SiHfS4 (Cmmm)

This crystal was built from SnGeO4 (Cmmm; itself made from SnO2 by substitution) by replacing Ge by Hf, then replacing O by S, then replacing Sn by Si.

How was it computed?
PBEsol: plane-wave DFT (VASP), gave the structure
PET-OMAD-S: machine-learned potential, relaxed for itself

Computing times, on virtual CPUs of a shared server
Method | k-points | One run
PBEsol (VASP) | 6×6×10 | 79 s on 1 CPU
PET-OMAD-S | n/a | under 1 s on 1 CPU
One run is the wall time to compute the 6-atom cell from scratch, at fixed geometry with those k-points, plus any analysis of its bands, orbitals and charges, which differs between methods.

A machine-learned potential finds that this structure, once disturbed, distorts and gains at least 25 meV per atom. The density of states is a broadened average over interpolated bands, and can be 20% or more from the value at the Fermi level itself. The formation energy's elemental references include the S8 molecule.

Where are the atoms?
The crystal is orthorhombic (Cmmm). Its primitive cell in extended XYZ format, in Å:
6
Lattice="4.0573 -4.1459 0 4.0573 4.1459 0 0 0 3.4336" pbc="T T T"
S 1.487 0 1.717
S 6.628 0 1.717
S 4.057 -1.752 0
S 4.057 1.752 0
Hf 4.057 0 1.717
Si 0 0 0

What is known of its stability?
At 0 K, PET-OMAD-S finds it unstable, with imaginary vibration at the zone centre (down to 28i cm⁻¹).

What does the calculation predict?
Property | Method and value
Formation energy (eV/atom) | PBEsol gives −0.935, PET-OMAD-S gives −0.937
Volume per atom (Å³) | PBEsol gives 19.25, PET-OMAD-S gives 19.25
Density of states at E_F (states/eV per atom) | PBEsol gives 0.12

It has no band gap in PBEsol, and the states at the Fermi level are mainly S p.